Relaxed structures: In4GaP5

Films of In4GaP5 with (11-20) faces were cut to different thicknesses. Each has the bulk's composition, and bare surfaces. Indices refer to the conventional cell of the ordered crystal (R3m). On the cubic axes of the simpler crystal in which Ga and In aren't told apart, (11-20) is of the type {110}. The in-plane lattice was held at the bulk's, and all atoms relaxed.

The (11-20) surface of In4GaP5 (R3m), 4.2 Å film, relaxed in PBE:
20
Lattice="17.1427 0 0 -1.0056 7.1208 0 0 0 15.076" pbc="T T F"
P 15.997 1.313 6.22
P 8.885 2.598 6.221
P 11.941 5.512 6.216
P 4.793 6.799 6.254
P 2.017 4.142 6.499
In 13.754 0.599 7.197
In 6.631 1.893 7.176
In 9.69 4.812 7.186
Ga 2.733 6.269 7.236
In -0.293 3.448 7.302
Ga 3.236 2.709 7.84
In -0.795 7.008 7.774
In 10.193 1.251 7.89
In 13.251 4.159 7.879
In 6.128 5.453 7.9
P 2.52 0.582 8.577
P 5.296 3.239 8.822
P 12.444 1.952 8.86
P 15.494 4.873 8.856
P 8.382 6.158 8.855

The (11-20) surface of In4GaP5 (R3m), 6.2 Å film, relaxed in PBE:
30
Lattice="17.1427 0 0 -1.0056 7.1208 0 0 0 17.152" pbc="T T F"
P 16.223 1.072 6.237
P 9.029 2.441 6.23
P 12.103 5.327 6.233
P 4.872 6.69 6.258
P 2.187 4.003 6.459
In 13.788 0.587 6.803
In 6.6 1.944 6.798
In -0.267 3.444 6.843
In 9.676 4.828 6.798
Ga 2.695 6.256 6.997
In 17.079 0.203 8.576
P 2.534 0.548 8.576
In 9.871 1.597 8.576
P 12.464 1.922 8.576
Ga 2.916 3.025 8.576
P 5.309 3.289 8.576
In 12.937 4.472 8.576
P 15.521 4.794 8.576
In 5.784 5.825 8.576
P 8.363 6.172 8.576
Ga 2.695 6.256 10.155
In 13.788 0.587 10.349
In -0.267 3.444 10.309
In 6.6 1.944 10.354
In 9.676 4.828 10.354
P 2.187 4.003 10.693
P 16.223 1.072 10.915
P 9.029 2.441 10.922
P 12.103 5.327 10.919
P 4.872 6.69 10.894

The (11-20) surface of In4GaP5 (R3m), 8.3 Å film, relaxed in PBE:
40
Lattice="17.1427 0 0 -1.0056 7.1208 0 0 0 19.228" pbc="T T F"
P 16.219 1.088 6.193
P 9.002 2.445 6.186
P 12.12 5.325 6.187
P 4.852 6.694 6.236
P 2.195 4.002 6.544
In 13.83 0.543 6.901
In 6.618 1.903 6.911
In 9.733 4.779 6.888
In -0.233 3.393 6.997
Ga 2.735 6.239 7.132
In 0.002 0.13 8.41
In 9.94 1.513 8.406
In 13.016 4.393 8.424
In 5.884 5.747 8.409
P 12.497 1.875 8.614
Ga 2.977 2.954 8.555
P 8.431 6.116 8.616
P 2.565 0.506 8.65
P 5.352 3.246 8.654
P 15.567 4.755 8.656
P 16.07 1.195 10.572
P 8.934 2.556 10.612
P 2.063 4.067 10.578
P 11.995 5.436 10.614
P 4.849 6.807 10.574
Ga 2.474 6.515 10.673
In 13.518 0.832 10.804
In 6.386 2.187 10.819
In -0.501 3.691 10.818
In 9.438 5.074 10.822
Ga 3.238 2.679 12.096
In -0.736 6.954 12.231
In 10.236 1.218 12.34
In 13.327 4.104 12.327
In 6.116 5.464 12.317
P 2.698 0.441 12.684
P 12.623 1.765 13.041
P 5.355 3.134 12.992
P 15.716 4.648 13.035
P 8.5 6.006 13.042
